Relaxed structures: Ge11Si3

One point defect at a time was put into Ge11Si3: Ge vacancy (site 1 of 11); Si interstitial; Ge interstitial. The perfect cell has 42 atoms. Its lattice was held, and the atoms relaxed.

Ge11Si3 (P1), relaxed in PBEsol:
42
Lattice="-6.5863 -5.9627 0.0019 6.587 -5.9635 0.0011 -1.1983 -0.003 11.8462" pbc="T T T"
Ge -0.58 -9.939 1.277
Ge -0.581 -5.963 1.275
Ge -0.581 -1.988 1.274
Ge 3.576 -7.952 1.662
Ge -3.011 -5.964 1.662
Ge 3.576 -3.976 1.661
Ge -3.634 -7.951 2.951
Ge 2.952 -5.964 2.95
Ge -3.634 -3.976 2.95
Si 0.591 -9.939 3.371
Si 0.59 -5.964 3.37
Si 0.59 -1.989 3.369
Ge 0.009 -7.952 4.606
Ge -6.577 -5.964 4.606
Ge 0.009 -3.976 4.605
Ge -2.399 -7.952 5.07
Ge 4.188 -5.965 5.069
Ge -2.399 -3.977 5.069
Ge 3.597 -7.952 6.366
Ge -2.99 -5.964 6.366
Ge 3.597 -3.977 6.365
Ge 1.183 -7.953 6.763
Ge -5.404 -5.965 6.763
Ge 1.183 -3.977 6.762
Ge 0.595 -9.94 8.062
Ge 0.594 -5.965 8.061
Ge 0.594 -1.99 8.06
Ge -1.816 -9.941 8.523
Ge -1.816 -5.965 8.522
Ge -1.817 -1.99 8.521
Si -2.393 -7.953 9.76
Si 4.193 -5.966 9.759
Si -2.394 -3.978 9.759
Ge -4.761 -7.953 10.192
Ge 1.826 -5.966 10.191
Ge -4.761 -3.978 10.191
Si 1.21 -7.954 11.413
Si -5.377 -5.966 11.413
Si 1.209 -3.978 11.412
Ge -1.162 -7.954 11.823
Ge -7.749 -5.966 11.823
Ge -1.163 -3.979 11.822

A neutral Ge vacancy (site 1 of 11) in Ge11Si3 (P1), 42-atom cell, relaxed in PBEsol:
41
Lattice="-6.5863 -5.9627 0.0019 6.587 -5.9635 0.0011 -1.1983 -0.003 11.8462" pbc="T T T"
Ge 0.024 -8 0.011
Ge 0.023 -3.926 0.011
Ge -0.436 -10.241 1.043
Ge -0.435 -1.686 1.044
Ge -0.635 -5.964 1.261
Ge 3.692 -7.931 1.621
Ge -3.104 -5.964 1.619
Ge 3.69 -3.998 1.619
Ge -3.608 -7.973 2.945
Ge 2.963 -5.964 2.908
Ge -3.608 -3.954 2.944
Si 0.59 -9.951 3.266
Si 0.58 -5.965 3.346
Si 0.59 -1.979 3.265
Ge 0.008 -7.97 4.563
Ge -6.535 -5.964 4.57
Ge 0.008 -3.96 4.563
Ge 4.206 -5.965 5.046
Ge -2.39 -7.956 5.089
Ge -2.39 -3.972 5.088
Ge 3.603 -7.926 6.394
Ge -3 -5.964 6.386
Ge 3.603 -4.002 6.392
Ge 1.18 -7.962 6.75
Ge 1.18 -3.968 6.749
Ge -5.437 -5.965 6.782
Ge 0.567 -9.922 8.09
Ge 0.627 -5.965 8.064
Ge 0.566 -2.008 8.088
Ge -1.809 -5.965 8.548
Ge -1.849 -9.964 8.611
Ge -1.849 -1.965 8.611
Si -2.431 -7.926 9.806
Si -2.431 -4.003 9.805
Si 4.367 -5.963 10.019
Ge 1.928 -5.966 10.217
Ge -4.847 -7.906 10.257
Ge -4.847 -4.025 10.256
Si 1.21 -7.937 11.424
Si 1.209 -3.995 11.422
Si -5.766 -5.966 11.482

A neutral Si interstitial in Ge11Si3 (P1), 42-atom cell, relaxed in PBEsol:
43
Lattice="-6.5863 -5.9627 0.0019 6.587 -5.9635 0.0011 -1.1983 -0.003 11.8462" pbc="T T T"
Ge -0.624 -9.966 1.285
Ge -0.367 -6.008 1.301
Ge -0.625 -2.052 1.284
Ge 3.533 -7.972 1.683
Ge -2.796 -6.009 1.658
Ge 3.533 -4.048 1.682
Si -5.304 -6.015 2.024
Ge -3.609 -8.01 2.99
Ge 2.962 -6.009 3.021
Ge -3.609 -4.009 2.989
Si 0.575 -9.993 3.415
Si 0.574 -2.032 3.416
Si 0.628 -6.011 3.465
Ge -0.002 -7.987 4.664
Ge -6.613 -6.01 4.698
Ge -0.003 -4.037 4.665
Ge -2.409 -7.983 5.128
Ge 4.156 -6.011 5.145
Ge -2.411 -4.038 5.127
Ge 3.556 -8.013 6.398
Ge -3.033 -6.01 6.417
Ge 3.556 -4.008 6.397
Ge 1.158 -8.006 6.822
Ge -5.431 -6.011 6.845
Ge 1.158 -4.016 6.822
Ge 0.558 -9.983 8.123
Ge 0.543 -6.012 8.084
Ge 0.557 -2.039 8.122
Ge -1.856 -9.954 8.54
Ge -1.856 -2.068 8.538
Ge -1.852 -6.011 8.554
Si 4.067 -6.011 9.642
Si -2.428 -7.98 9.791
Si -2.428 -4.042 9.79
Ge -4.785 -7.996 10.242
Ge 1.752 -6.012 10.205
Ge -4.785 -4.027 10.241
Si 1.202 -8 11.424
Si 1.202 -4.024 11.423
Si -5.406 -6.012 11.477
Ge 5.298 -6.012 11.698
Ge -1.149 -8.009 11.815
Ge -1.149 -4.015 11.814

A neutral Ge interstitial in Ge11Si3 (P1), 42-atom cell, relaxed in PBEsol:
43
Lattice="-6.5863 -5.9627 0.0019 6.587 -5.9635 0.0011 -1.1983 -0.003 11.8462" pbc="T T T"
Ge -0.598 -9.916 1.24
Ge -0.598 -5.986 1.24
Ge -0.558 -1.988 1.267
Ge 3.62 -7.952 1.625
Ge -3.013 -5.964 1.673
Ge 3.573 -3.976 1.672
Ge -3.644 -7.951 2.947
Ge 2.986 -5.992 2.916
Ge -3.601 -3.947 2.916
Si 0.632 -9.801 3.281
Si 0.632 -6.102 3.281
Si 0.589 -1.988 3.376
Ge -6.524 -5.8 4.482
Ge 0.062 -4.139 4.482
Ge -0.028 -7.952 4.612
Ge -2.424 -7.952 5.055
Ge 4.171 -5.94 5.054
Ge -2.416 -4.002 5.054
Ge -0.529 -1.987 5.844
Ge 3.473 -7.953 6.411
Ge -2.975 -5.983 6.373
Ge 3.611 -3.959 6.372
Ge 1.058 -7.953 6.795
Ge -5.385 -5.924 6.768
Ge 1.201 -4.018 6.767
Ge 0.553 -9.943 8.104
Ge 0.553 -5.963 8.103
Ge 0.657 -1.99 8.199
Ge -1.851 -9.951 8.545
Ge -1.851 -5.956 8.544
Ge -1.837 -1.99 8.576
Si -2.382 -7.953 9.755
Si 4.18 -5.958 9.788
Si -2.407 -3.986 9.788
Ge 1.822 -5.969 10.206
Ge -4.765 -3.976 10.206
Ge -4.7 -7.954 10.338
Si 1.217 -7.954 11.41
Si -5.38 -5.941 11.44
Si 1.206 -4.004 11.439
Ge -1.148 -7.954 11.791
Ge -7.743 -5.956 11.834
Ge -1.157 -3.988 11.833
